Relaxed structures: WMoO6

In WMoO6, every Mo atom was replaced by Cr or Se. Each began in the structure of WMoO6, and the atoms and the lattice relaxed within its symmetry.

WSeO6 (Pmma), held on the lattice of WMoO6, relaxed in PBE (VASP):
{"group": "Pmma", "cell": {"a": 7.539, "b": 7.538, "c": 4.068}, "sites": [["O", "2a", 0, 0, 0], ["O", "2b", 0, 0.5, 0], ["O", "2e", 0.25, 0, 0.477], ["O", "2f", 0.25, 0.5, 0.497], ["O", "4k", 0.25, 0.2501, 0.0058], ["Se", "2e", 0.25, 0, 0.0723], ["W", "2f", 0.25, 0.5, 0.9306]]}
